Relaxed structures: Mo2IrRh

Biaxial strain was applied to Mo2IrRh in the (001) plane. Positive strain is tensile. The atoms and the rest of the lattice relaxed, so that the only stress is the imposed one.

Mo2IrRh (P4/mmm), relaxed in AM05 (VASP):
{"group": "P4/mmm", "cell": {"a": 3.848, "c": 3.861}, "sites": [["Ir", "1d", 0.5, 0.5, 0.5], ["Mo", "2f", 0, 0.5, 0], ["Rh", "1b", 0, 0, 0.5]]}

Mo2IrRh (P4/mmm), relaxed in r2SCAN-L (VASP):
{"group": "P4/mmm", "cell": {"a": 3.898, "c": 3.913}, "sites": [["Ir", "1d", 0.5, 0.5, 0.5], ["Mo", "2f", 0, 0.5, 0], ["Rh", "1b", 0, 0, 0.5]]}

Mo2IrRh (P4/mmm), relaxed in MS2 (VASP):
{"group": "P4/mmm", "cell": {"a": 3.866, "c": 3.883}, "sites": [["Ir", "1d", 0.5, 0.5, 0.5], ["Mo", "2f", 0, 0.5, 0], ["Rh", "1b", 0, 0, 0.5]]}

Mo2IrRh (P4/mmm), +0.8% biaxial strain in the (001) plane, relaxed in r2SCAN (our DFT code):
{"group": "P4/mmm", "cell": {"a": 3.908, "c": 3.866}, "sites": [["Ir", "1d", 0.5, 0.5, 0.5], ["Mo", "2f", 0, 0.5, 0], ["Rh", "1b", 0, 0, 0.5]]}

Mo2IrRh (P4/mmm), +0.8% biaxial strain in the (001) plane, relaxed in PBEsol (our DFT code):
{"group": "P4/mmm", "cell": {"a": 3.888, "c": 3.846}, "sites": [["Ir", "1d", 0.5, 0.5, 0.5], ["Mo", "2f", 0, 0.5, 0], ["Rh", "1b", 0, 0, 0.5]]}

Mo2IrRh (P4/mmm), +0.8% biaxial strain in the (001) plane, relaxed in r2SCAN-L (VASP):
{"group": "P4/mmm", "cell": {"a": 3.929, "c": 3.887}, "sites": [["Ir", "1d", 0.5, 0.5, 0.5], ["Mo", "2f", 0, 0.5, 0], ["Rh", "1b", 0, 0, 0.5]]}

Mo2IrRh (P4/mmm), +0.8% biaxial strain in the (001) plane, relaxed in MS2 (VASP):
{"group": "P4/mmm", "cell": {"a": 3.898, "c": 3.859}, "sites": [["Ir", "1d", 0.5, 0.5, 0.5], ["Mo", "2f", 0, 0.5, 0], ["Rh", "1b", 0, 0, 0.5]]}

Mo2IrRh (P4/mmm), +0.8% biaxial strain in the (001) plane, relaxed in HSE06 (our DFT code):
{"group": "P4/mmm", "cell": {"a": 3.886, "c": 3.848}, "sites": [["Ir", "1d", 0.5, 0.5, 0.5], ["Mo", "2f", 0, 0.5, 0], ["Rh", "1b", 0, 0, 0.5]]}

Mo2IrRh (P4/mmm), +0.8% biaxial strain in the (001) plane, relaxed in optB88-vdW (SIESTA):
{"group": "P4/mmm", "cell": {"a": 3.937, "c": 3.89}, "sites": [["Ir", "1d", 0.5, 0.5, 0.5], ["Mo", "2f", 0, 0.5, 0], ["Rh", "1b", 0, 0, 0.5]]}

Mo2IrRh (P4/mmm), +1.6% biaxial strain in the (001) plane, relaxed in r2SCAN (our DFT code):
{"group": "P4/mmm", "cell": {"a": 3.939, "c": 3.843}, "sites": [["Ir", "1d", 0.5, 0.5, 0.5], ["Mo", "2f", 0, 0.5, 0], ["Rh", "1b", 0, 0, 0.5]]}

Mo2IrRh (P4/mmm), +1.6% biaxial strain in the (001) plane, relaxed in PBEsol (our DFT code):
{"group": "P4/mmm", "cell": {"a": 3.919, "c": 3.823}, "sites": [["Ir", "1d", 0.5, 0.5, 0.5], ["Mo", "2f", 0, 0.5, 0], ["Rh", "1b", 0, 0, 0.5]]}

Mo2IrRh (P4/mmm), +1.6% biaxial strain in the (001) plane, relaxed in r2SCAN-L (VASP):
{"group": "P4/mmm", "cell": {"a": 3.96, "c": 3.864}, "sites": [["Ir", "1d", 0.5, 0.5, 0.5], ["Mo", "2f", 0, 0.5, 0], ["Rh", "1b", 0, 0, 0.5]]}

Mo2IrRh (P4/mmm), +1.6% biaxial strain in the (001) plane, relaxed in MS2 (VASP):
{"group": "P4/mmm", "cell": {"a": 3.929, "c": 3.836}, "sites": [["Ir", "1d", 0.5, 0.5, 0.5], ["Mo", "2f", 0, 0.5, 0], ["Rh", "1b", 0, 0, 0.5]]}

Mo2IrRh (P4/mmm), +1.6% biaxial strain in the (001) plane, relaxed in HSE06 (our DFT code):
{"group": "P4/mmm", "cell": {"a": 3.917, "c": 3.826}, "sites": [["Ir", "1d", 0.5, 0.5, 0.5], ["Mo", "2f", 0, 0.5, 0], ["Rh", "1b", 0, 0, 0.5]]}

Mo2IrRh (P4/mmm), +1.6% biaxial strain in the (001) plane, relaxed in optB88-vdW (SIESTA):
{"group": "P4/mmm", "cell": {"a": 3.968, "c": 3.864}, "sites": [["Ir", "1d", 0.5, 0.5, 0.5], ["Mo", "2f", 0, 0.5, 0], ["Rh", "1b", 0, 0, 0.5]]}

Mo2IrRh (P4/mmm), +2.4% biaxial strain in the (001) plane, relaxed in r2SCAN (our DFT code):
{"group": "P4/mmm", "cell": {"a": 3.97, "c": 3.821}, "sites": [["Ir", "1d", 0.5, 0.5, 0.5], ["Mo", "2f", 0, 0.5, 0], ["Rh", "1b", 0, 0, 0.5]]}

Mo2IrRh (P4/mmm), +2.4% biaxial strain in the (001) plane, relaxed in PBEsol (our DFT code):
{"group": "P4/mmm", "cell": {"a": 3.949, "c": 3.801}, "sites": [["Ir", "1d", 0.5, 0.5, 0.5], ["Mo", "2f", 0, 0.5, 0], ["Rh", "1b", 0, 0, 0.5]]}

Mo2IrRh (P4/mmm), +2.4% biaxial strain in the (001) plane, relaxed in AM05 (VASP):
{"group": "P4/mmm", "cell": {"a": 3.94, "c": 3.791}, "sites": [["Ir", "1d", 0.5, 0.5, 0.5], ["Mo", "2f", 0, 0.5, 0], ["Rh", "1b", 0, 0, 0.5]]}

Mo2IrRh (P4/mmm), +2.4% biaxial strain in the (001) plane, relaxed in r2SCAN-L (VASP):
{"group": "P4/mmm", "cell": {"a": 3.992, "c": 3.841}, "sites": [["Ir", "1d", 0.5, 0.5, 0.5], ["Mo", "2f", 0, 0.5, 0], ["Rh", "1b", 0, 0, 0.5]]}

Mo2IrRh (P4/mmm), +2.4% biaxial strain in the (001) plane, relaxed in MS2 (VASP):
{"group": "P4/mmm", "cell": {"a": 3.959, "c": 3.814}, "sites": [["Ir", "1d", 0.5, 0.5, 0.5], ["Mo", "2f", 0, 0.5, 0], ["Rh", "1b", 0, 0, 0.5]]}

Mo2IrRh (P4/mmm), +2.4% biaxial strain in the (001) plane, relaxed in HSE06 (our DFT code):
{"group": "P4/mmm", "cell": {"a": 3.948, "c": 3.805}, "sites": [["Ir", "1d", 0.5, 0.5, 0.5], ["Mo", "2f", 0, 0.5, 0], ["Rh", "1b", 0, 0, 0.5]]}

Mo2IrRh (P4/mmm), +2.4% biaxial strain in the (001) plane, relaxed in optB88-vdW (SIESTA):
{"group": "P4/mmm", "cell": {"a": 3.999, "c": 3.841}, "sites": [["Ir", "1d", 0.5, 0.5, 0.5], ["Mo", "2f", 0, 0.5, 0], ["Rh", "1b", 0, 0, 0.5]]}

Mo2IrRh (P4/mmm), +2.4% biaxial strain in the (001) plane, other dimensions held, relaxed in r2SCAN (our DFT code):
{"group": "P4/mmm", "cell": {"a": 3.97, "c": 3.89}, "sites": [["Ir", "1d", 0.5, 0.5, 0.5], ["Mo", "2f", 0, 0.5, 0], ["Rh", "1b", 0, 0, 0.5]]}

Mo2IrRh (P4/mmm), +2.4% biaxial strain in the (001) plane, other dimensions held, relaxed in PBEsol (our DFT code):
{"group": "P4/mmm", "cell": {"a": 3.949, "c": 3.871}, "sites": [["Ir", "1d", 0.5, 0.5, 0.5], ["Mo", "2f", 0, 0.5, 0], ["Rh", "1b", 0, 0, 0.5]]}

Mo2IrRh (P4/mmm), +2.4% biaxial strain in the (001) plane, other dimensions held, relaxed in r2SCAN-L (VASP):
{"group": "P4/mmm", "cell": {"a": 3.992, "c": 3.913}, "sites": [["Ir", "1d", 0.5, 0.5, 0.5], ["Mo", "2f", 0, 0.5, 0], ["Rh", "1b", 0, 0, 0.5]]}

Mo2IrRh (P4/mmm), +2.4% biaxial strain in the (001) plane, other dimensions held, relaxed in MS2 (VASP):
{"group": "P4/mmm", "cell": {"a": 3.959, "c": 3.882}, "sites": [["Ir", "1d", 0.5, 0.5, 0.5], ["Mo", "2f", 0, 0.5, 0], ["Rh", "1b", 0, 0, 0.5]]}

Mo2IrRh (P4/mmm), +2.4% biaxial strain in the (001) plane, other dimensions held, relaxed in HSE06 (our DFT code):
{"group": "P4/mmm", "cell": {"a": 3.948, "c": 3.869}, "sites": [["Ir", "1d", 0.5, 0.5, 0.5], ["Mo", "2f", 0, 0.5, 0], ["Rh", "1b", 0, 0, 0.5]]}

Mo2IrRh (P4/mmm), +2.4% biaxial strain in the (001) plane, other dimensions held, relaxed in optB88-vdW (SIESTA):
{"group": "P4/mmm", "cell": {"a": 3.999, "c": 3.916}, "sites": [["Ir", "1d", 0.5, 0.5, 0.5], ["Mo", "2f", 0, 0.5, 0], ["Rh", "1b", 0, 0, 0.5]]}
